MnCo5Ga6 (Immm)

The starting structure is a calculated one from the Alexandria database (agm006133381).

Method
Structure relaxed by PBEsol in a DFT program. Relaxed separately: the machine-learned potential PET-OMat-S and r2SCAN.

Computing times, on virtual CPUs of a shared AMD EPYC server
Method | k-points | One run
PBEsol | 8×8×8 | 2.3 min on 2 CPUs
r2SCAN | 8×8×8 | 94 s on 2 CPUs
PET-OMat-S | n/a | under 1 s on 1 CPU
PBEsol+DMFT (w2dynamics) | 10×10×10 | not given
One run is the wall time to compute the 12-atom cell from scratch, at fixed geometry with those k-points, plus any analysis of its bands, orbitals and charges, which differs between methods. DMFT's k-points and times are for primitive cells, which can have fewer atoms, and one run covers its bands and all the iterations of its loop.

The formation energy's elemental references include antiferromagnetic fcc Mn. The density of states is a broadened average over interpolated bands, and can be 20% or more from the value at the Fermi level itself. Bulk MnCo5Ga6 was computed with parallel spins. At its relaxed geometry under PBEsol, the lower of two antiparallel starts ends within 15 meV per magnetic atom, so the true order is left open.

Structure
{"space_group": "Immm (No. 71)", "abc_angstrom": [3.993, 5.816, 11.993], "angles": [90, 90, 90], "sites": [["Mn", "2a", 0, 0, 0], ["Co", "2d", 0, 0.5, 0], ["Co", "4i", 0, 0, 0.3315], ["Co", "4j", 0.5, 0, 0.1651], ["Ga", "4h", 0, 0.2437, 0.5], ["Ga", "8l", 0, 0.2534, 0.1679]]}

Properties
Property | PBEsol | PET-OMat-S | r2SCAN
Formation energy (eV/atom) | −0.279 | −0.222 | n/a
Spin moment per atom (μB) | 0.07 | n/a | 0.56
Volume per atom (Å³) | 11.60 | 12.26 | n/a
Bulk modulus (GPa) | n/a | 132 | n/a
Density of states within 0.4 eV of E_F (states/eV per atom) | 0.63 | n/a | 0.45

It has no band gap in PBEsol, and the states at the Fermi level are mainly Co d and Mn d. The hybrid HSE06 in a DFT program has no result, as its electronic state failed the program's own checks. The hybrid HSE03 in a DFT program has no result, as its electronic state failed the program's own checks. Dynamical mean-field theory (PBEsol+DMFT in w2dynamics; U = 7.3 eV and J = 0.88 eV on Co d; U = 6 eV and J = 0.76 eV on Mn d) describes the paramagnet at 600 K. Such results depend on U and J. The paramagnet is a metal whose quasiparticles are damped, so its mass enhancement is rough. It has a mass enhancement of 2.1 and unscreened d moments of up to 1.4 μB.

Stability
At 0 K, PET-OMat-S finds no imaginary vibration in a supercell of 48 atoms.